Crystal record: Li2C3 (C2/m)

Li2C3 was derived from Li2N3 (C2/m; itself made from Au2P3 by substitution) by replacing N by C.

PBE+D3(BJ): plane-wave DFT (Quantum ESPRESSO), gave the structure

Computing times, on virtual CPUs of a shared server
Method | k-points | One run
PBE+D3(BJ) (Quantum ESPRESSO) | 7×7×10 | 1.7 min on 4 CPUs
One run is the wall time to compute the 10-atom cell from scratch, at fixed geometry with those k-points, plus any analysis of its bands, orbitals and charges, which differs between methods.

A machine-learned potential finds that this structure, once disturbed, distorts and gains at least 169 meV per atom. The density of states is a broadened average over interpolated bands, and can be 20% or more from the value at the Fermi level itself. The formation energy's elemental references include diamond-cubic C.

Monoclinic, C2/m (No. 12), with a = 5.385 Å, b = 12.628 Å, c = 3.326 Å, β = 126.2°
Li 4g (0, 0.0954, 0), 4f (1/4, 1/4, 1/2)
C 4i (0.170, 0, 0.672), 8j (0.158, 0.4010, 0.160)

In PBE+D3(BJ) it is unstable against its elements.

Method | Formation energy (eV/atom) | Volume per atom (Å³) | Density of states at E_F (states/eV per atom)
PBE+D3(BJ) | 0.231 | 9.13 | 0.14

It has no band gap in PBE+D3(BJ), and the states at the Fermi level are mainly C p. Local-orbital LDA in the program SIESTA disagrees on the formation energy, giving 0.354 eV/atom.